Relaxed structures: LiCa5Zn5Sn

In LiCa5Zn5Sn, every Zn atom was replaced by Ag, Cd or Hg. Each began in the structure of LiCa5Zn5Sn, and the atoms and the lattice relaxed within its symmetry.

LiCa5Zn5Sn (Imm2), relaxed in r2SCAN:
{"group": "Imm2", "cell": {"a": 5.055, "b": 15.319, "c": 7.23}, "sites": [["Ca", "2a", 0, 0, 0.761], ["Ca", "4d", 0, 0.3193, 0.7455], ["Ca", "4d", 0, 0.3371, 0.2533], ["Li", "2a", 0, 0, 0.2385], ["Sn", "2b", 0, 0.5, 0.9607], ["Zn", "2b", 0, 0.5, 0.5475], ["Zn", "4d", 0, 0.152, 0.4693], ["Zn", "4d", 0, 0.154, 0.028]]}

LiCa5Zn5Sn (Imm2), relaxed in HSE06:
{"group": "Imm2", "cell": {"a": 5.123, "b": 15.493, "c": 7.343}, "sites": [["Ca", "2a", 0, 0, 0.2409], ["Ca", "4d", 0, 0.3207, 0.2541], ["Ca", "4d", 0, 0.3376, 0.7477], ["Li", "2a", 0, 0, 0.7588], ["Sn", "2b", 0, 0.5, 0.0374], ["Zn", "2b", 0, 0.5, 0.4536], ["Zn", "4d", 0, 0.1529, 0.5286], ["Zn", "4d", 0, 0.1542, 0.9743]]}

LiCa5Ag5Sn (Imm2), relaxed in PBEsol:
{"group": "Imm2", "cell": {"a": 5.063, "b": 15.374, "c": 7.159}, "sites": [["Ag", "2b", 0, 0.5, 0.4548], ["Ag", "4d", 0, 0.1503, 0.5313], ["Ag", "4d", 0, 0.1528, 0.9711], ["Ca", "2a", 0, 0, 0.2451], ["Ca", "4d", 0, 0.3176, 0.2505], ["Ca", "4d", 0, 0.3388, 0.7495], ["Li", "2a", 0, 0, 0.7551], ["Sn", "2b", 0, 0.5, 0.0403]]}

LiCa5Ag5Sn (Imm2), relaxed in HSE06:
{"group": "Imm2", "cell": {"a": 5.181, "b": 15.662, "c": 7.399}, "sites": [["Ag", "2b", 0, 0.5, 0.4495], ["Ag", "4d", 0, 0.1528, 0.5302], ["Ag", "4d", 0, 0.1532, 0.9741], ["Ca", "2a", 0, 0, 0.2493], ["Ca", "4d", 0, 0.3199, 0.2503], ["Ca", "4d", 0, 0.34, 0.7514], ["Li", "2a", 0, 0, 0.7501], ["Sn", "2b", 0, 0.5, 0.0393]]}

LiCa5Cd5Sn (Imm2), relaxed in PBEsol:
{"group": "Imm2", "cell": {"a": 5.204, "b": 15.597, "c": 7.506}, "sites": [["Ca", "2a", 0, 0, 0.7504], ["Ca", "4d", 0, 0.3227, 0.7491], ["Ca", "4d", 0, 0.3382, 0.2499], ["Cd", "2b", 0, 0.5, 0.5373], ["Cd", "4d", 0, 0.155, 0.0201], ["Cd", "4d", 0, 0.1571, 0.4785], ["Li", "2a", 0, 0, 0.2486], ["Sn", "2b", 0, 0.5, 0.9686]]}

LiCa5Cd5Sn (Imm2), relaxed in HSE06:
{"group": "Imm2", "cell": {"a": 5.317, "b": 15.897, "c": 7.689}, "sites": [["Ca", "2a", 0, 0, 0.2516], ["Ca", "4d", 0, 0.324, 0.2506], ["Ca", "4d", 0, 0.339, 0.751], ["Cd", "2b", 0, 0.5, 0.4622], ["Cd", "4d", 0, 0.1549, 0.9809], ["Cd", "4d", 0, 0.1587, 0.521], ["Li", "2a", 0, 0, 0.7487], ["Sn", "2b", 0, 0.5, 0.0304]]}

LiCa5Hg5Sn (Imm2), relaxed in PBEsol:
{"group": "Imm2", "cell": {"a": 5.147, "b": 15.505, "c": 7.423}, "sites": [["Ca", "2a", 0, 0, 0.7575], ["Ca", "4d", 0, 0.3254, 0.7473], ["Ca", "4d", 0, 0.3364, 0.2517], ["Hg", "2b", 0, 0.5, 0.5291], ["Hg", "4d", 0, 0.1568, 0.4851], ["Hg", "4d", 0, 0.1588, 0.0142], ["Li", "2a", 0, 0, 0.2446], ["Sn", "2b", 0, 0.5, 0.9724]]}

LiCa5Hg5Sn (Imm2), relaxed in HSE06:
{"group": "Imm2", "cell": {"a": 5.238, "b": 15.763, "c": 7.619}, "sites": [["Ca", "2a", 0, 0, 0.2444], ["Ca", "4d", 0, 0.3278, 0.2527], ["Ca", "4d", 0, 0.3366, 0.7492], ["Hg", "2b", 0, 0.5, 0.4737], ["Hg", "4d", 0, 0.1588, 0.9876], ["Hg", "4d", 0, 0.1591, 0.5134], ["Li", "2a", 0, 0, 0.7516], ["Sn", "2b", 0, 0.5, 0.0244]]}

LiCa5Hg5Sn (Imm2), held on the lattice of LiCa5Zn5Sn, relaxed in r2SCAN:
{"group": "Imm2", "cell": {"a": 5.055, "b": 15.319, "c": 7.229}, "sites": [["Ca", "2a", 0, 0, 0.2429], ["Ca", "4d", 0, 0.3225, 0.2525], ["Ca", "4d", 0, 0.337, 0.7479], ["Hg", "2b", 0, 0.5, 0.4663], ["Hg", "4d", 0, 0.1556, 0.5177], ["Hg", "4d", 0, 0.1572, 0.9829], ["Li", "2a", 0, 0, 0.757], ["Sn", "2b", 0, 0.5, 0.0319]]}

LiCa5Hg5Sn (Imm2), held on the lattice of LiCa5Zn5Sn, relaxed in PBEsol:
{"group": "Imm2", "cell": {"a": 4.995, "b": 15.153, "c": 7.155}, "sites": [["Ca", "2a", 0, 0, 0.2427], ["Ca", "4d", 0, 0.3211, 0.2522], ["Ca", "4d", 0, 0.3368, 0.7477], ["Hg", "2b", 0, 0.5, 0.4655], ["Hg", "4d", 0, 0.1536, 0.5193], ["Hg", "4d", 0, 0.1562, 0.9812], ["Li", "2a", 0, 0, 0.7579], ["Sn", "2b", 0, 0.5, 0.033]]}

LiCa5Hg5Sn (Imm2), held on the lattice of LiCa5Zn5Sn, relaxed in HSE06:
{"group": "Imm2", "cell": {"a": 5.122, "b": 15.491, "c": 7.346}, "sites": [["Ca", "2a", 0, 0, 0.2434], ["Ca", "4d", 0, 0.323, 0.2523], ["Ca", "4d", 0, 0.3375, 0.7483], ["Hg", "2b", 0, 0.5, 0.465], ["Hg", "4d", 0, 0.1552, 0.5188], ["Hg", "4d", 0, 0.1568, 0.9824], ["Li", "2a", 0, 0, 0.7564], ["Sn", "2b", 0, 0.5, 0.0317]]}
